Relaxed structures: Cs2CaH4

One point defect at a time was put into Cs2CaH4: H vacancy (1-fold site); Ca interstitial. The perfect cell has 35 atoms. Its lattice was held, and the atoms relaxed.

Cs2CaH4 (I4/mmm), relaxed in r2SCAN:
{"group": "I4/mmm", "cell": {"a": 4.59, "c": 15.525}, "sites": [["Ca", "2a", 0, 0, 0], ["Cs", "4e", 0, 0, 0.352], ["H", "4c", 0, 0.5, 0], ["H", "4e", 0, 0, 0.148]]}

A neutral H vacancy (1-fold site) in Cs2CaH4 (I4/mmm), 35-atom cell, spin-polarized, relaxed in r2SCAN:
{"group": "I4", "cell": {"a": 10.265, "c": 15.525}, "sites": [["Ca", "2a", 0, 0, 0.4048], ["Ca", "8c", 0.1014, 0.6995, 0.8999], ["Cs", "2a", 0, 0, 0.0427], ["Cs", "2a", 0, 0, 0.7526], ["Cs", "8c", 0.1018, 0.6982, 0.5488], ["Cs", "8c", 0.1025, 0.6931, 0.2517], ["H", "2a", 0, 0, 0.5502], ["H", "4b", 0, 0.5, 0.3994], ["H", "8c", 0.0994, 0.1988, 0.4003], ["H", "8c", 0.0996, 0.2008, 0.8999], ["H", "8c", 0.1008, 0.698, 0.0475], ["H", "8c", 0.1014, 0.7012, 0.7521]]}

A neutral H vacancy (1-fold site) in Cs2CaH4 (I4/mmm), 35-atom cell, spin-polarized, relaxed in PBEsol:
{"group": "I4", "cell": {"a": 10.126, "c": 15.218}, "sites": [["Ca", "2a", 0, 0, 0.6052], ["Ca", "8c", 0.1015, 0.6997, 0.0998], ["Cs", "2a", 0, 0, 0.2428], ["Cs", "2a", 0, 0, 0.9531], ["Cs", "8c", 0.1018, 0.698, 0.7482], ["Cs", "8c", 0.1026, 0.6919, 0.4523], ["H", "2a", 0, 0, 0.7518], ["H", "4b", 0, 0.5, 0.0994], ["H", "8c", 0.0994, 0.1986, 0.5996], ["H", "8c", 0.0994, 0.2008, 0.1], ["H", "8c", 0.1008, 0.6979, 0.2492], ["H", "8c", 0.1014, 0.7014, 0.9503]]}

A neutral Ca interstitial in Cs2CaH4 (I4/mmm), 35-atom cell, spin-polarized, relaxed in r2SCAN:
{"group": "I-4", "cell": {"a": 10.265, "c": 15.525}, "sites": [["Ca", "2b", 0, 0, 0.5], ["Ca", "2d", 0, 0.5, 0.75], ["Ca", "8g", 0.0906, 0.6931, 0.9925], ["Cs", "4e", 0, 0, 0.1493], ["Cs", "8g", 0.1024, 0.699, 0.3488], ["Cs", "8g", 0.1235, 0.7356, 0.6351], ["H", "4e", 0, 0, 0.3537], ["H", "4f", 0, 0.5, 0.5039], ["H", "8g", 0.0769, 0.6625, 0.8376], ["H", "8g", 0.0918, 0.6904, 0.1408], ["H", "8g", 0.0929, 0.2056, 0.5058], ["H", "8g", 0.1072, 0.1965, 0.0044]]}

A neutral Ca interstitial in Cs2CaH4 (I4/mmm), 35-atom cell, spin-polarized, relaxed in PBEsol:
{"group": "I-4", "cell": {"a": 10.126, "c": 15.218}, "sites": [["Ca", "2a", 0, 0, 0], ["Ca", "2d", 0, 0.5, 0.75], ["Ca", "8g", 0.0907, 0.1942, 0.2409], ["Cs", "4f", 0, 0.5, 0.1011], ["Cs", "8g", 0.1014, 0.1984, 0.5994], ["Cs", "8g", 0.1239, 0.2358, 0.8841], ["H", "4e", 0, 0, 0.2397], ["H", "4f", 0, 0.5, 0.6019], ["H", "8g", 0.0779, 0.1661, 0.0849], ["H", "8g", 0.0924, 0.1891, 0.3912], ["H", "8g", 0.0929, 0.7058, 0.7563], ["H", "8g", 0.1068, 0.6967, 0.2549]]}
